Relaxed structures: SnSi7

In SnSi7, one Sn atom in 4 was replaced by Ga or Sb. All runs used one cell of 32 atoms, in which the atoms and the lattice relaxed.

Ga substituting for Sn in SnSi7 (R3), 1 in 4, relaxed in PBE:
{"group": "R3", "cell": {"a": 9.687, "c": 23.183}, "sites": [["Ga", "3a", 0, 0, 0.0716], ["Si", "3a", 0, 0, 0.1796], ["Si", "3a", 0, 0, 0.4349], ["Si", "3a", 0, 0, 0.6856], ["Si", "3a", 0, 0, 0.9365], ["Si", "9b", 0.0253, 0.763, 0.9418], ["Si", "9b", 0.026, 0.7644, 0.1915], ["Si", "9b", 0.0274, 0.7649, 0.4418], ["Si", "9b", 0.0301, 0.7657, 0.6925], ["Si", "9b", 0.0883, 0.3822, 0.4715], ["Si", "9b", 0.09, 0.381, 0.2227], ["Si", "9b", 0.0903, 0.3795, 0.9738], ["Si", "9b", 0.1037, 0.3992, 0.724], ["Sn", "3a", 0, 0, 0.3202], ["Sn", "3a", 0, 0, 0.5712], ["Sn", "3a", 0, 0, 0.8218]]}

Sb substituting for Sn in SnSi7 (R3), 1 in 4, relaxed in PBE:
{"group": "R3", "cell": {"a": 9.727, "c": 23.323}, "sites": [["Sb", "3a", 0, 0, 0.0708], ["Si", "3a", 0, 0, 0.1842], ["Si", "3a", 0, 0, 0.435], ["Si", "3a", 0, 0, 0.6859], ["Si", "3a", 0, 0, 0.935], ["Si", "9b", 0.0204, 0.7601, 0.6922], ["Si", "9b", 0.0226, 0.7619, 0.9421], ["Si", "9b", 0.0247, 0.764, 0.4426], ["Si", "9b", 0.0248, 0.7623, 0.1925], ["Si", "9b", 0.0908, 0.3815, 0.4725], ["Si", "9b", 0.0908, 0.3772, 0.7214], ["Si", "9b", 0.092, 0.3824, 0.2224], ["Si", "9b", 0.0927, 0.3809, 0.9718], ["Sn", "3a", 0, 0, 0.3222], ["Sn", "3a", 0, 0, 0.5728], ["Sn", "3a", 0, 0, 0.8216]]}
